Relaxed structures: Nb4AsP3

Biaxial strain was applied to Nb4AsP3 in the (001) plane. Positive strain is tensile. Indices refer to the conventional cell of the ordered crystal (C2). On the tetragonal axes of the simpler crystal in which P and As aren't told apart, (001) is of the type {110}. The atoms and the rest of the lattice relaxed, so that the only stress is the imposed one.

Nb4AsP3 (C2), +0.5% biaxial strain in the (001) plane, relaxed in PBE (VASP):
{"group": "C2", "cell": {"a": 4.8, "b": 11.555, "c": 4.766, "beta": 90.4}, "sites": [["As", "2b", 0, 0.416, 0.5], ["Nb", "2a", 0, 0.5025, 0], ["Nb", "2b", 0, 0.002, 0.5], ["Nb", "4c", 0.2444, 0.7478, 0.7554], ["P", "2a", 0, 0.9184, 0], ["P", "4c", 0.2481, 0.1675, 0.7479]]}

Nb4AsP3 (C2), +1% biaxial strain in the (001) plane, relaxed in PBE (VASP):
{"group": "C2", "cell": {"a": 4.824, "b": 11.613, "c": 4.757, "beta": 90.4}, "sites": [["As", "2b", 0, 0.4159, 0.5], ["Nb", "2a", 0, 0.5027, 0], ["Nb", "2b", 0, 0.0021, 0.5], ["Nb", "4c", 0.2444, 0.7479, 0.7554], ["P", "2a", 0, 0.9183, 0], ["P", "4c", 0.2482, 0.1674, 0.7478]]}

Nb4AsP3 (C2), +1.5% biaxial strain in the (001) plane, relaxed in PBE (VASP):
{"group": "C2", "cell": {"a": 4.848, "b": 11.67, "c": 4.747, "beta": 90.39}, "sites": [["As", "2b", 0, 0.4158, 0.5], ["Nb", "2a", 0, 0.5029, 0], ["Nb", "2b", 0, 0.0022, 0.5], ["Nb", "4c", 0.2443, 0.748, 0.7553], ["P", "2a", 0, 0.9182, 0], ["P", "4c", 0.2483, 0.1672, 0.7478]]}

Nb4AsP3 (C2), +1.5% biaxial strain in the (001) plane, other dimensions held, relaxed in PBE (VASP):
{"group": "C2", "cell": {"a": 4.848, "b": 11.67, "c": 4.776, "beta": 90.42}, "sites": [["As", "2b", 0, 0.4159, 0.5], ["Nb", "2a", 0, 0.5028, 0], ["Nb", "2b", 0, 0.0021, 0.5], ["Nb", "4c", 0.2443, 0.7479, 0.7554], ["P", "2a", 0, 0.9183, 0], ["P", "4c", 0.2482, 0.1673, 0.7479]]}
